Relaxed structures: LaSe

In LaSe, every Se atom was replaced by N, P, S or Te. Each began in the structure of LaSe, and the atoms and the lattice relaxed within its symmetry.

LaN (Fm-3m), unstable to distortion according to a learned potential, relaxed in LDA (CP2K):
{"group": "Fm-3m", "cell": {"a": 5.241}, "sites": [["La", "4a", 0, 0, 0], ["N", "4b", 0, 0, 0.5]]}

LaS (Fm-3m), relaxed in LDA (CP2K):
{"group": "Fm-3m", "cell": {"a": 5.788}, "sites": [["La", "4a", 0, 0, 0], ["S", "4b", 0, 0, 0.5]]}

LaTe (Fm-3m), held on the lattice of LaSe, relaxed in PBEsol (Quantum ESPRESSO):
{"group": "Fm-3m", "cell": {"a": 6.02}, "sites": [["La", "4a", 0, 0, 0], ["Te", "4b", 0, 0, 0.5]]}

LaTe (Fm-3m), held on the lattice of LaSe, relaxed in r2SCAN (VASP):
{"group": "Fm-3m", "cell": {"a": 6.103}, "sites": [["La", "4a", 0, 0, 0], ["Te", "4b", 0, 0, 0.5]]}

LaTe (Fm-3m), held on the lattice of LaSe, relaxed in LDA (CP2K):
{"group": "Fm-3m", "cell": {"a": 5.994}, "sites": [["La", "4a", 0, 0, 0], ["Te", "4b", 0, 0, 0.5]]}
